Relaxed structures from a DFT study of interstitial As in LiTaO3 (R3c)

They can include metastable forms and reference structures, such as a clean host or a free molecule. Learned potentials proposed many of the starting structures, and made any amorphous part.

A periodic cell (AsLi16O48Ta16, charge -3), relaxed in r2SCAN:
81
Lattice="5.1374 -8.8982 0 -5.1374 -8.8982 0 -5.1374 -2.9661 -9.201" pbc="T T T"
Li -10.122 -11.899 -9.073
Li -7.551 -7.419 -9.137
Ta -7.718 -10.435 -8.549
Ta -2.597 -10.339 -8.517
Ta -5.088 -5.888 -8.459
Ta -5.111 -14.816 -8.44
O -4.178 -19.601 -7.569
O -1.676 -15.12 -7.595
O -6.682 -11.759 -7.563
O -1.974 -8.776 -7.575
O -4.163 -16.199 -7.492
O -6.73 -14.987 -7.453
O -4.429 -13.307 -7.503
O -4.222 -10.537 -7.486
O -7.067 -8.895 -7.521
O -1.671 -11.581 -7.362
O -4.159 -7.224 -7.44
O -4.639 -4.357 -7.363
Li -5.137 -17.886 -7.237
Li -2.69 -4.414 -7.031
Li -5.165 -8.843 -6.897
Li -2.489 -13.441 -6.836
Ta -2.556 -16.356 -6.181
Ta -5.193 -11.878 -6.217
Ta -2.535 -7.377 -6.189
Ta -0.092 -11.831 -6.03
O -0.529 -9.899 -5.695
O -1.106 -13.422 -5.403
Li -2.596 -10.433 -5.386
O -3.207 -14.828 -5.261
O -6.164 -13.207 -5.247
O -3.579 -12.118 -5.229
O -5.782 -10.355 -5.197
O -3.521 -8.762 -5.239
O -6.01 -7.656 -5.236
O -3.25 -5.866 -5.22
O -3.479 -3.133 -5.188
O -3.478 -17.602 -5.108
O -0.976 -7.507 -5.117
Li -5.169 -5.954 -4.706
Li -5.063 -14.848 -4.637
Li 2.568 -10.347 -4.501
Ta -2.578 -13.34 -3.89
Ta -0.102 -9.019 -3.938
Ta -5.062 -8.913 -3.895
Ta -2.554 -4.448 -3.903
As -0.959 -11.491 -3.607
O -4.418 -13.765 -3.2
O -1.528 -17.968 -2.865
O -1.543 -14.726 -2.929
O 0.996 -13.607 -2.874
O -4.118 -10.215 -2.885
O 1.213 -10.066 -2.871
O 0.624 -7.453 -2.889
O -4.447 -7.376 -2.924
O -1.655 -5.774 -2.853
O -1.885 -2.925 -2.897
O -1.638 -8.862 -2.778
Li -2.625 -16.361 -2.45
Li -4.954 -12.02 -2.345
Li -2.599 -7.375 -2.181
O -2.841 -12.399 -2.132
Li 0.417 -12.076 -1.888
Ta -2.461 -10.463 -1.712
Ta 0.03 -5.975 -1.712
Ta -0.013 -14.876 -1.62
Ta 2.654 -10.356 -1.568
O -3.138 -8.822 -0.675
O 1.686 -6.138 -0.691
O -0.444 -4.325 -0.698
O -0.555 -13.309 -0.616
O 1.661 -11.704 -0.571
O -0.841 -10.616 -0.591
O 1.952 -8.85 -0.567
O -0.956 -7.198 -0.583
O -3.495 -6.137 -0.606
O -0.946 -16.161 -0.541
O -0.876 -1.602 -0.549
Li -2.609 -13.224 -0.393
O -3.461 -11.346 -0.191
Li -0.011 -8.885 -0.115

A periodic cell (AsLi16O48Ta16, charge -1), relaxed in r2SCAN:
81
Lattice="5.1374 -8.8982 0 -5.1374 -8.8982 0 -5.1374 -2.9661 -9.201" pbc="T T T"
Li -0.013 -11.864 -9.09
Li -2.64 -7.455 -9.112
Li -5.193 -11.855 -8.723
Ta -5.174 -14.868 -8.509
Ta -7.776 -10.408 -8.503
Ta -2.517 -10.449 -8.513
Ta -5.149 -5.937 -8.519
O -1.683 -15.112 -7.608
O -7.068 -8.877 -7.593
O -4.21 -19.583 -7.471
O -4.149 -16.161 -7.524
O -6.817 -15.03 -7.525
O -4.51 -13.332 -7.515
O -6.693 -11.689 -7.501
O -1.55 -11.736 -7.496
O -4.2 -10.639 -7.488
O -1.948 -8.904 -7.513
O -4.156 -7.292 -7.539
O -4.52 -4.443 -7.522
Li -5.128 -17.866 -7.079
Li -2.569 -13.402 -6.917
Li -7.73 -13.322 -6.947
Li -5.162 -8.945 -6.885
Ta -2.555 -16.336 -6.253
Ta -5.065 -11.883 -6.153
Ta -2.592 -7.461 -6.234
Ta -0.043 -12.006 -6.035
O -1.094 -13.542 -5.535
O -3.573 -17.71 -5.321
O -0.723 -10.343 -5.272
O -6.053 -7.703 -5.291
O -0.912 -7.584 -5.266
O -3.193 -5.911 -5.293
O -3.412 -3.248 -5.304
O -3.243 -14.888 -5.236
O -6.044 -13.278 -5.222
O -3.433 -12.157 -5.235
O -5.772 -10.403 -5.183
O -3.558 -8.756 -5.204
Li -5.044 -6.1 -4.692
Li -2.556 -1.514 -4.606
Li -5.047 -14.848 -4.514
Li -2.635 -10.426 -4.541
Ta -0.002 -8.896 -4.089
Ta -2.43 -4.525 -3.982
Ta -2.432 -13.501 -3.926
Ta -5.161 -8.907 -3.851
O 1.105 -13.867 -3.024
As -0.321 -12.341 -3.025
O -2.263 -11.74 -2.95
O -1.508 -5.83 -2.956
O -1.644 -18.049 -2.9
O -1.702 -15.011 -2.94
O -4.16 -13.654 -2.911
O -4.185 -10.192 -2.86
O 1.087 -10.019 -2.948
O -1.573 -9.14 -2.89
O -4.524 -7.41 -2.918
O 0.601 -7.441 -2.917
O -1.969 -2.965 -2.94
Li -5.046 -11.929 -2.324
Li 2.494 -7.587 -2.272
Li -2.627 -7.371 -2.248
Ta -0.129 -14.739 -1.666
Ta 2.534 -10.464 -1.604
Ta -2.578 -10.366 -1.564
Li -0.011 -8.928 -1.568
Ta 0.038 -5.944 -1.601
O -0.979 -7.354 -0.659
O -0.651 -4.417 -0.671
O -1.05 -16.185 -0.617
O 1.559 -11.751 -0.601
O -3.563 -11.712 -0.586
O -0.931 -10.472 -0.55
O -3.281 -8.857 -0.623
O 1.818 -8.909 -0.623
O -3.582 -6.177 -0.623
O 1.619 -6.178 -0.568
O -0.952 -1.699 -0.615
O -0.747 -13.446 -0.369
Li -2.583 -4.513 -0.002

A periodic cell (AsLi16O48Ta16, charge +1), relaxed in r2SCAN:
81
Lattice="5.1374 -8.8982 0 -5.1374 -8.8982 0 -5.1374 -2.9661 -9.201" pbc="T T T"
Li -0.007 -11.905 -9.005
Li -5.169 -11.901 -8.729
Ta -5.146 -14.866 -8.536
Ta -7.746 -10.463 -8.464
Ta -2.57 -10.477 -8.466
Ta -5.14 -5.93 -8.471
O -4.148 -16.197 -7.566
O -6.816 -15.071 -7.59
O -7.048 -8.906 -7.56
O -1.958 -8.887 -7.576
O -4.186 -19.593 -7.473
O -1.673 -15.078 -7.543
O -4.522 -13.35 -7.501
O -6.694 -11.75 -7.494
O -1.572 -11.73 -7.478
O -4.225 -10.657 -7.483
O -4.175 -7.313 -7.535
O -4.555 -4.465 -7.447
Li -5.159 -17.896 -7.095
Li -2.557 -13.373 -6.925
Li -5.143 -8.966 -6.888
Li -2.619 -4.463 -6.915
Ta -2.548 -16.37 -6.28
Ta -2.617 -7.455 -6.276
Ta -5.133 -11.916 -6.13
Ta -0.027 -11.922 -5.931
O -0.766 -10.206 -5.403
O -3.57 -17.714 -5.324
O -1.123 -13.375 -5.292
O -0.933 -7.527 -5.278
O -3.216 -5.928 -5.277
O -3.355 -3.244 -5.298
O -3.306 -14.913 -5.225
O -6.077 -13.292 -5.175
O -3.499 -12.134 -5.204
O -5.79 -10.391 -5.192
O -3.57 -8.764 -5.239
O -6.083 -7.682 -5.236
Li -2.626 -10.423 -4.589
Li -5.122 -6.018 -4.603
Li -2.55 -1.509 -4.585
Li -0.011 -5.973 -4.533
Ta -0.025 -8.811 -4.15
Ta -2.672 -13.55 -3.955
Ta -2.487 -4.566 -3.955
Ta -5.135 -8.926 -3.888
O 0.899 -13.707 -3.051
As -0.023 -11.888 -3.106
O -2.035 -11.93 -2.98
O 1.083 -10.049 -3.006
O -1.607 -18.035 -2.889
O -1.598 -14.736 -2.9
O -4.282 -13.635 -2.928
O -4.108 -10.255 -2.938
O -1.544 -9.224 -2.93
O -4.483 -7.412 -2.932
O 0.578 -7.423 -2.934
O -1.603 -5.857 -2.893
O -2.014 -2.988 -2.913
Li -2.579 -7.483 -2.281
Li 2.524 -7.481 -2.276
Li -0.001 -3.02 -2.288
Ta -0.026 -14.925 -1.559
Ta -2.595 -10.42 -1.58
Ta 2.602 -10.442 -1.581
Li 0.007 -8.962 -1.594
Ta -0.022 -5.975 -1.532
O -1.013 -16.243 -0.607
O -0.636 -13.399 -0.599
O -3.576 -11.752 -0.616
O 1.62 -11.697 -0.555
O -0.933 -10.507 -0.592
O -3.242 -8.904 -0.63
O 1.82 -8.9 -0.638
O -0.958 -7.41 -0.635
O -3.497 -6.212 -0.622
O 1.628 -6.196 -0.628
O -0.677 -4.45 -0.622
O -0.901 -1.704 -0.62
Li -2.591 -4.498 -0.025
Li 2.57 -4.522 -0.023

A periodic cell (AsLi16O48Ta16, charge +3), relaxed in r2SCAN:
81
Lattice="5.1374 -8.8982 0 -5.1374 -8.8982 0 -5.1374 -2.9661 -9.201" pbc="T T T"
Li -7.684 -16.271 -9.192
Li -10.251 -11.857 -9.188
Ta -5.129 -14.761 -8.53
Ta -7.646 -10.385 -8.54
Ta -5.075 -5.882 -8.484
Ta -2.549 -10.364 -8.377
O -4.148 -16.149 -7.585
O -7.011 -8.817 -7.607
O -4.159 -19.415 -7.531
O -6.745 -15.021 -7.545
O -1.615 -14.977 -7.541
O -4.451 -13.271 -7.533
O -6.674 -11.689 -7.522
O -1.524 -11.668 -7.469
O -4.205 -10.515 -7.466
O -1.855 -8.821 -7.485
O -4.099 -7.193 -7.482
O -4.459 -4.349 -7.505
Li -7.691 -13.36 -6.922
Li -2.506 -13.308 -6.892
Li -5.123 -8.806 -6.881
Li -5.098 -17.753 -6.828
Ta -2.587 -16.297 -6.401
Ta -5.116 -11.834 -6.236
Ta 0.122 -11.746 -6.216
Ta -2.495 -7.421 -6.21
O -3.561 -17.529 -5.221
O -3.094 -14.781 -5.221
O -6.042 -13.193 -5.208
O -0.928 -13.063 -5.169
O -3.452 -12.036 -5.243
O -5.777 -10.372 -5.18
O -0.576 -10.257 -5.225
O -3.572 -8.666 -5.21
O -6.168 -7.757 -5.237
O -0.894 -7.564 -5.182
O -3.086 -5.809 -5.238
O -3.417 -3.13 -5.214
Li -2.601 -19.212 -4.595
Li -5.038 -14.851 -4.645
Li -2.498 -10.315 -4.606
As 0.074 -14.712 -4.478
Li -2.561 -16.328 -3.872
Ta -2.629 -13.226 -3.92
Ta -5.137 -8.967 -3.915
Ta 0.02 -8.864 -3.869
Ta -2.364 -4.371 -3.909
O 0.908 -13.61 -3.112
O -1.495 -14.676 -3.044
O -4.504 -7.298 -3.016
O -1.66 -17.876 -2.9
O -4.178 -13.513 -2.898
O -1.896 -11.772 -2.923
O -4.12 -10.206 -2.903
O 1.052 -10.174 -2.922
O -1.622 -9.056 -2.916
O 0.799 -7.33 -2.927
O -1.513 -5.73 -2.888
O -1.863 -2.864 -2.898
Li 0.037 -11.83 -2.357
Li -2.546 -7.363 -2.364
Li 0.039 -2.93 -2.177
Li 2.579 -7.413 -1.803
Ta -2.539 -10.344 -1.591
Ta 2.592 -10.336 -1.56
Ta 0.06 -5.914 -1.558
Ta 0.019 -14.832 -1.5
O -0.626 -13.26 -0.693
O 1.588 -11.684 -0.659
O -3.445 -6.098 -0.673
O -0.977 -16.131 -0.587
O -3.531 -11.657 -0.607
O -0.889 -10.538 -0.624
O -3.201 -8.802 -0.64
O 1.976 -8.813 -0.554
O -0.946 -7.253 -0.634
O 1.707 -6.126 -0.585
O -0.563 -4.378 -0.614
O -0.89 -1.658 -0.624
Li -2.494 -4.41 -0.139
Li 0.05 -8.873 -0.048

A periodic cell (AsLi16O48Ta16, charge +5), relaxed in r2SCAN:
81
Lattice="5.1374 -8.8982 0 -5.1374 -8.8982 0 -5.1374 -2.9661 -9.201" pbc="T T T"
Li -7.675 -16.271 -9.196
Li -2.624 -16.305 -9.198
Ta -5.147 -6.026 -8.55
Ta -7.63 -10.342 -8.547
Ta -2.644 -10.331 -8.546
Ta -5.141 -14.83 -8.331
O -4.243 -19.373 -7.559
O -1.651 -11.783 -7.564
O -4.382 -4.441 -7.559
O -1.578 -15.031 -7.472
O -6.744 -11.65 -7.474
O -4.243 -10.588 -7.521
O -1.952 -8.91 -7.481
O -7.041 -8.831 -7.52
O -4.125 -7.282 -7.522
O -4.113 -16.14 -7.419
O -6.786 -15.063 -7.418
O -4.513 -13.289 -7.419
Li -5.179 -17.697 -7.009
Li -7.606 -13.359 -7.001
Li -2.628 -13.429 -7.011
Li -5.136 -8.897 -6.834
Ta 0.001 -11.868 -6.687
Ta -2.507 -16.39 -6.184
Ta -5.113 -11.775 -6.184
Ta -2.666 -7.436 -6.182
O -3.144 -14.75 -5.228
O -6.207 -13.149 -5.228
O -5.787 -10.305 -5.192
O -3.593 -8.758 -5.191
O -0.93 -7.697 -5.224
O -6.036 -7.627 -5.185
O -3.23 -5.908 -5.153
O -3.544 -17.637 -5.148
O -0.848 -13.051 -5.091
O -3.518 -12.047 -5.137
O 1.445 -12.003 -5.09
O -0.61 -10.542 -5.087
Li -5.136 -14.828 -4.875
Li -7.659 -10.358 -4.609
Li -2.615 -10.352 -4.61
Li -5.142 -5.982 -4.61
As -0.005 -11.863 -3.961
Ta -2.675 -13.44 -3.921
Ta -0.029 -8.766 -3.919
Ta -2.444 -4.493 -3.92
Ta -5.142 -8.896 -3.849
O 0.772 -13.238 -2.997
O -1.578 -11.854 -2.994
O 0.796 -10.507 -2.99
O -1.66 -18.06 -2.892
O -1.588 -14.633 -2.887
O -4.238 -13.524 -2.889
O -4.078 -10.199 -2.891
O -1.605 -9.11 -2.888
O 0.681 -7.368 -2.893
O -4.533 -7.322 -2.899
O -1.587 -5.805 -2.892
O -1.951 -2.949 -2.898
Li -2.545 -16.365 -2.313
Li -5.108 -11.811 -2.328
Li -2.627 -7.409 -2.315
Li 0.009 -11.855 -1.624
Ta -0.003 -5.934 -1.588
Ta -0.062 -14.821 -1.548
Ta 2.586 -10.438 -1.545
Ta -2.532 -10.34 -1.547
O -3.561 -11.718 -0.669
Li -5.138 -8.898 -0.65
O 1.905 -8.856 -0.675
O -3.49 -6.125 -0.665
O -1.019 -16.141 -0.612
O -3.194 -8.852 -0.605
O -0.977 -7.269 -0.608
O 1.637 -6.109 -0.604
O -0.674 -4.425 -0.606
O -0.933 -1.708 -0.602
O -0.609 -13.302 -0.52
O 1.552 -11.677 -0.519
O -0.943 -10.615 -0.514
Li 0.018 -8.943 -0.001

A periodic cell (AsLi16O48Ta16, charge -2, atomic moments summing to 0.8 μB), relaxed in r2SCAN:
81
Lattice="5.1374 -8.8982 0 -5.1374 -8.8982 0 -5.1374 -2.9661 -9.201" pbc="T T T"
Li -10.16 -11.885 -9.08
Li -7.626 -7.414 -9.124
Ta -5.116 -14.829 -8.466
Ta -7.74 -10.422 -8.525
Ta -2.57 -10.331 -8.52
Ta -5.103 -5.91 -8.457
O -1.683 -15.098 -7.588
O -6.684 -11.746 -7.563
O -4.194 -19.565 -7.527
O -4.145 -16.184 -7.52
O -6.756 -15.005 -7.499
O -4.456 -13.301 -7.539
O -4.187 -10.541 -7.467
O -7.065 -8.883 -7.531
O -1.925 -8.82 -7.521
O -4.151 -7.239 -7.458
O -1.638 -11.607 -7.396
O -4.567 -4.374 -7.402
Li -5.092 -17.849 -6.964
Li -7.77 -13.323 -7.014
Li -2.534 -13.416 -6.874
Li -5.161 -8.862 -6.899
Ta -2.552 -16.349 -6.188
Ta -5.187 -11.883 -6.225
Ta -2.536 -7.377 -6.195
Ta -0.076 -11.916 -6.059
Li -2.616 -10.43 -5.532
O -0.614 -10.037 -5.504
O -1.09 -13.47 -5.441
O -3.56 -12.155 -5.275
O -3.538 -17.616 -5.184
O -3.245 -14.85 -5.248
O -6.165 -13.21 -5.248
O -5.776 -10.364 -5.201
O -3.524 -8.756 -5.242
O -6.024 -7.673 -5.233
O -0.94 -7.522 -5.16
O -3.234 -5.874 -5.222
O -3.489 -3.144 -5.181
Li -5.095 -14.816 -4.579
Li -5.161 -5.986 -4.638
Li 2.545 -10.337 -4.524
Ta -2.598 -13.39 -3.92
Ta -5.059 -8.927 -3.903
Ta -0.071 -8.91 -3.869
Ta -2.546 -4.443 -3.904
As -1.043 -11.512 -3.624
O -4.39 -13.672 -3.118
O -1.522 -14.752 -2.967
O -1.537 -17.978 -2.877
O 0.987 -13.615 -2.897
O -4.12 -10.253 -2.895
O 1.178 -10.052 -2.891
O -4.438 -7.392 -2.934
O 0.67 -7.381 -2.912
O -1.618 -5.77 -2.874
O -1.912 -2.917 -2.894
O -1.619 -8.823 -2.758
Li -2.579 -16.339 -2.39
Li -5.047 -11.958 -2.314
O -2.547 -12.417 -2.152
Li -2.599 -7.334 -2.173
Li 0.459 -12.032 -1.951
Ta -2.483 -10.425 -1.707
Ta 0.017 -5.938 -1.652
Ta -0.007 -14.876 -1.631
Ta 2.651 -10.33 -1.564
O 1.685 -6.103 -0.657
O -0.516 -4.331 -0.678
O -0.966 -16.173 -0.583
O -0.531 -13.321 -0.625
O 1.648 -11.685 -0.59
O -0.863 -10.617 -0.617
O -3.155 -8.834 -0.645
O 1.935 -8.826 -0.586
O -0.95 -7.198 -0.579
O -3.483 -6.157 -0.629
O -0.9 -1.599 -0.538
Li -2.556 -13.207 -0.379
O -3.551 -11.413 -0.326
Li -0.017 -8.903 -0.068

A periodic cell (AsLi16O48Ta16, atomic moments summing to 0.7 μB), relaxed in r2SCAN:
81
Lattice="5.1374 -8.8982 0 -5.1374 -8.8982 0 -5.1374 -2.9661 -9.201" pbc="T T T"
Li -2.577 -7.454 -9.195
Li -0.007 -11.911 -9.046
Li -5.192 -11.87 -8.712
Ta -5.147 -14.862 -8.549
Ta -2.584 -10.45 -8.48
Ta -7.732 -10.445 -8.451
Ta -5.147 -5.946 -8.514
O -4.153 -16.183 -7.576
O -6.808 -15.077 -7.587
O -1.699 -15.13 -7.63
O -7.046 -8.906 -7.558
O -4.196 -19.598 -7.461
O -4.517 -13.352 -7.498
O -6.692 -11.738 -7.463
O -1.574 -11.737 -7.504
O -4.221 -10.646 -7.475
O -1.939 -8.901 -7.547
O -4.162 -7.299 -7.533
O -4.523 -4.445 -7.514
Li -5.125 -17.877 -7.047
Li -2.561 -13.415 -6.972
Li -5.152 -8.938 -6.864
Li -2.603 -4.48 -6.92
Ta -2.556 -16.331 -6.262
Ta -2.596 -7.449 -6.252
Ta -0.083 -12.01 -6.05
Ta -5.099 -11.921 -6.11
O -1.126 -13.553 -5.567
O -3.587 -17.707 -5.35
O -0.747 -10.318 -5.295
O -6.072 -7.685 -5.267
O -0.919 -7.573 -5.274
O -3.194 -5.914 -5.273
O -3.269 -14.899 -5.233
O -6.086 -13.27 -5.175
O -3.442 -12.124 -5.221
O -5.775 -10.401 -5.172
O -3.57 -8.752 -5.233
O -3.482 -3.26 -5.227
Li -2.648 -10.382 -4.553
Li -5.09 -6.064 -4.631
Li -2.587 -1.518 -4.604
Li 0.06 -5.95 -4.514
Ta -0.003 -8.881 -4.11
Ta -2.462 -13.483 -3.972
Ta -5.151 -8.91 -3.873
Ta -2.493 -4.531 -3.921
As -0.368 -12.179 -3.151
O 0.978 -13.738 -2.965
O 1.128 -10.006 -2.989
O -1.616 -17.995 -2.882
O -1.581 -14.844 -2.917
O -4.193 -13.689 -2.94
O -2.313 -11.817 -2.868
O -4.165 -10.18 -2.875
O -1.57 -9.177 -2.902
O -4.464 -7.398 -2.929
O 0.58 -7.441 -2.922
O -1.58 -5.839 -2.898
O -1.96 -2.96 -2.935
Li -5.053 -11.941 -2.325
Li -2.555 -7.451 -2.252
Li 2.514 -7.486 -2.315
Ta -0.027 -14.94 -1.551
Ta 2.562 -10.435 -1.613
Li 0.015 -8.939 -1.571
Ta 0.033 -5.948 -1.6
Ta -2.586 -10.36 -1.543
O -0.637 -4.424 -0.667
O -1.001 -16.253 -0.586
O -0.672 -13.393 -0.608
O -3.565 -11.704 -0.566
O 1.572 -11.717 -0.619
O 1.818 -8.901 -0.619
O -3.276 -8.848 -0.614
O -0.955 -7.376 -0.631
O -3.51 -6.192 -0.594
O 1.652 -6.195 -0.61
O -0.936 -1.698 -0.616
O -0.928 -10.457 -0.55
Li -2.566 -4.482 -0.007

A periodic cell (AsLi16O48Ta16, charge +2, atomic moments summing to 0.7 μB), relaxed in r2SCAN:
81
Lattice="5.1374 -8.8982 0 -5.1374 -8.8982 0 -5.1374 -2.9661 -9.201" pbc="T T T"
Li 0 -11.909 -9.112
Li -5.186 -11.892 -8.723
Ta -5.148 -14.862 -8.532
Ta -2.592 -10.457 -8.481
Ta -7.722 -10.447 -8.481
Ta -5.15 -5.971 -8.5
O -4.134 -16.18 -7.564
O -6.814 -15.088 -7.588
O -7.046 -8.898 -7.559
O -4.212 -19.569 -7.522
O -1.658 -15.064 -7.531
O -4.539 -13.345 -7.498
O -1.577 -11.761 -7.52
O -6.71 -11.741 -7.482
O -4.23 -10.658 -7.483
O -1.952 -8.911 -7.547
O -4.173 -7.321 -7.537
O -4.517 -4.455 -7.511
Li -5.144 -17.853 -7.104
Li -2.606 -13.387 -6.951
Li -5.147 -8.965 -6.883
Li -2.582 -4.493 -6.94
Ta -2.543 -16.373 -6.269
Ta -2.631 -7.453 -6.27
Ta -0.013 -11.951 -6.158
Ta -5.133 -11.904 -6.122
O -3.574 -17.703 -5.305
O -0.69 -10.345 -5.291
O -0.931 -7.573 -5.291
O -3.217 -5.925 -5.263
O -3.265 -14.879 -5.237
O -6.111 -13.273 -5.186
O -1.046 -13.274 -5.225
O -3.498 -12.13 -5.192
O -5.801 -10.385 -5.191
O -3.572 -8.768 -5.234
O -6.076 -7.674 -5.235
O -3.479 -3.24 -5.232
Li -2.602 -10.433 -4.58
Li -5.125 -6.003 -4.583
Li -0.003 -5.964 -4.583
Li -2.58 -1.519 -4.576
Ta -0.04 -8.829 -4.14
Ta -2.652 -13.532 -3.948
Ta -5.14 -8.925 -3.894
Ta -2.495 -4.552 -3.945
O 0.922 -13.686 -2.97
O 1.045 -10.102 -2.963
O -1.623 -18.032 -2.896
O -1.582 -14.725 -2.906
O -4.269 -13.645 -2.932
O -2.016 -11.927 -2.927
As -0.019 -11.902 -2.895
O -4.115 -10.254 -2.936
O -1.561 -9.209 -2.93
O -4.49 -7.409 -2.93
O 0.59 -7.442 -2.923
O -1.594 -5.854 -2.9
O -2.006 -2.979 -2.919
Li -2.583 -7.481 -2.304
Li 2.528 -7.474 -2.292
Li -0.002 -3.025 -2.311
Ta -2.623 -10.406 -1.575
Ta 2.617 -10.418 -1.577
Li 0.004 -8.963 -1.581
Ta -0.018 -5.984 -1.556
Ta -0.023 -14.947 -1.548
O -1.025 -16.253 -0.608
O -0.634 -13.397 -0.607
O -3.579 -11.759 -0.622
O 1.607 -11.698 -0.584
O -0.936 -10.515 -0.611
O -3.246 -8.887 -0.63
O 1.816 -8.9 -0.637
O -0.957 -7.409 -0.628
O -3.491 -6.208 -0.618
O 1.629 -6.197 -0.623
O -0.673 -4.45 -0.628
O -0.893 -1.709 -0.623
Li -2.607 -4.493 -0.043
Li 2.577 -4.509 -0.036

A periodic cell (AsLi16O48Ta16, charge +4, atomic moments summing to 0.9 μB), relaxed in r2SCAN:
81
Lattice="5.1374 -8.8982 0 -5.1374 -8.8982 0 -5.1374 -2.9661 -9.201" pbc="T T T"
Li -2.584 -7.38 -9.194
Ta -5.152 -14.746 -8.52
Ta -7.638 -10.368 -8.525
Ta -5.069 -5.884 -8.504
Ta -2.549 -10.382 -8.375
O -4.15 -16.139 -7.572
O -1.619 -14.982 -7.578
O -4.152 -19.433 -7.516
O -6.748 -14.999 -7.499
O -4.459 -13.266 -7.513
O -6.672 -11.685 -7.52
O -4.204 -10.53 -7.464
O -6.996 -8.821 -7.547
O -1.865 -8.831 -7.473
O -4.08 -7.2 -7.521
O -4.455 -4.343 -7.54
O -1.537 -11.681 -7.438
Li -7.702 -13.331 -6.931
Li -2.514 -13.324 -6.928
Li -5.093 -8.804 -6.92
Li -5.098 -17.768 -6.835
Ta -2.61 -16.261 -6.42
Ta -5.13 -11.843 -6.245
Ta 0.127 -11.776 -6.226
Ta -2.508 -7.441 -6.218
O -3.506 -17.508 -5.209
O -3.114 -14.764 -5.232
O -6.092 -13.199 -5.228
O -0.87 -13.202 -5.178
O -3.457 -12.024 -5.239
O -5.8 -10.322 -5.209
O -0.546 -10.285 -5.219
O -3.582 -8.686 -5.221
O -0.907 -7.574 -5.188
O -6.061 -7.524 -5.196
O -3.264 -5.871 -5.191
O -3.418 -3.161 -5.217
Li -5.062 -14.843 -4.638
Li -2.473 -10.302 -4.612
Li 2.524 -10.32 -4.609
As 0.052 -14.798 -4.39
Li -2.57 -16.277 -3.866
Ta -2.634 -13.207 -3.935
Ta -5.139 -9.009 -3.926
Ta 0.032 -8.865 -3.871
Ta -2.389 -4.375 -3.895
O -1.464 -14.686 -3.066
O 0.897 -13.618 -3.072
O -4.508 -7.249 -3.067
O -1.651 -17.871 -2.918
O -4.152 -13.523 -2.897
O -1.886 -11.762 -2.944
O -4.117 -10.189 -2.899
O 1.063 -10.174 -2.927
O -1.61 -9.058 -2.923
O 0.803 -7.335 -2.927
O -1.501 -5.739 -2.912
O -1.873 -2.883 -2.896
Li 0.039 -11.821 -2.369
Li -2.535 -7.364 -2.375
Li 0.042 -2.939 -2.164
Li 2.582 -7.443 -1.8
Ta -2.523 -10.333 -1.585
Ta 2.588 -10.342 -1.558
Ta 0.067 -5.925 -1.561
Ta 0.02 -14.812 -1.452
O -0.658 -13.261 -0.652
O -0.964 -16.143 -0.577
O -3.525 -11.651 -0.627
O 1.575 -11.676 -0.648
O -0.883 -10.533 -0.615
O -3.184 -8.785 -0.648
O -0.952 -7.24 -0.623
O -3.445 -6.074 -0.637
O 1.711 -6.147 -0.585
O -0.552 -4.376 -0.634
O -0.884 -1.663 -0.646
O 1.981 -8.822 -0.548
Li -2.477 -4.378 -0.153
Li 0.051 -8.861 -0.07
Li -5.091 -8.914 0.001

A periodic cell (AsLi16O48Ta16, charge -1), relaxed in r2SCAN:
81
Lattice="5.1374 -8.8982 0 -5.1374 -8.8982 0 -5.1374 -2.9661 -9.201" pbc="T T T"
Li -7.711 -16.259 -9.177
Li -0.083 -11.813 -9.122
Ta -5.233 -14.868 -8.49
Ta -7.664 -10.402 -8.49
Ta -5.123 -5.929 -8.494
Ta -2.605 -10.263 -8.423
As -3.76 -13.007 -8.021
O -4.1 -16.215 -7.59
O -6.993 -15.056 -7.644
O -4.16 -19.449 -7.478
O -1.598 -15.128 -7.52
O -6.735 -11.73 -7.474
O -1.46 -11.525 -7.507
O -7.03 -8.884 -7.514
O -1.854 -8.775 -7.5
O -4.177 -7.262 -7.49
O -4.543 -4.392 -7.482
O -4.171 -10.299 -7.379
Li -5.111 -17.778 -6.946
Li -2.602 -4.468 -6.889
Li -5.185 -8.817 -6.778
O -4.98 -13.9 -6.718
Li -2.043 -13.553 -6.598
Ta -5.118 -11.878 -6.258
Ta -2.587 -16.35 -6.226
Ta 0.032 -11.771 -6.153
Ta -2.586 -7.377 -6.2
O -3.592 -17.638 -5.214
O -3.084 -14.789 -5.224
O -0.966 -13.127 -5.185
O -5.771 -10.275 -5.228
O -0.685 -10.273 -5.192
O -3.542 -8.671 -5.171
O -6.068 -7.619 -5.226
O -0.922 -7.525 -5.21
O -3.209 -5.815 -5.236
O -3.52 -12.051 -5.14
O -3.518 -3.087 -5.143
O -6.216 -12.963 -4.988
Li -5.109 -14.663 -4.924
Li -7.651 -10.373 -4.588
Li -2.62 -10.369 -4.607
Li -0.015 -14.808 -4.507
Ta -2.58 -13.32 -3.869
Ta -5.194 -8.9 -3.914
Ta -0.026 -8.83 -3.904
Ta -2.584 -4.46 -3.872
O -1.672 -18.002 -2.897
O -1.584 -14.664 -2.916
O -4.228 -13.557 -2.914
O 0.867 -13.556 -2.93
O -1.928 -11.794 -2.925
O -4.158 -10.223 -2.94
O 0.946 -10.123 -2.853
O -1.641 -9.054 -2.859
O -4.514 -7.362 -2.933
O 0.654 -7.376 -2.856
O -1.615 -5.764 -2.855
O -1.944 -2.888 -2.873
Li -5.151 -11.866 -2.391
Li -2.629 -7.389 -2.262
Li -0.004 -11.882 -2.247
Li 2.601 -7.4 -2.228
Ta -0.009 -14.838 -1.587
Ta 2.555 -10.474 -1.603
Ta -2.639 -10.379 -1.614
Ta -0.014 -5.902 -1.592
O 1.49 -11.847 -0.836
Li -0.066 -8.951 -0.839
O -3.627 -11.719 -0.654
O -1.013 -10.66 -0.666
O -1.048 -16.138 -0.638
O -0.695 -13.343 -0.621
O -3.243 -8.864 -0.594
O 1.89 -8.842 -0.564
O -0.993 -7.272 -0.629
O -3.499 -6.172 -0.613
O 1.634 -6.086 -0.6
O -0.674 -4.396 -0.622
O -0.971 -1.672 -0.563
Li 2.507 -13.355 -0.007
